Relaxed structures: Ti

One point defect at a time was put into pure Ti: Ti vacancy; O interstitial. The perfect cell has 36 atoms. Its lattice was held, and the atoms relaxed.

A neutral O interstitial in Ti (P63/mmc), 36-atom cell, relaxed in r2SCAN (VASP):
{"group": "P-3m1", "cell": {"a": 8.817, "c": 9.279}, "sites": [["O", "1a", 0, 0, 0], ["Ti", "6i", 0.1107, 0.5554, 0.375], ["Ti", "6i", 0.1111, 0.2222, 0.8707], ["Ti", "6i", 0.1118, 0.5559, 0.874], ["Ti", "6i", 0.1119, 0.2238, 0.3742], ["Ti", "6i", 0.2227, 0.4455, 0.6257], ["Ti", "6i", 0.223, 0.446, 0.1279]]}
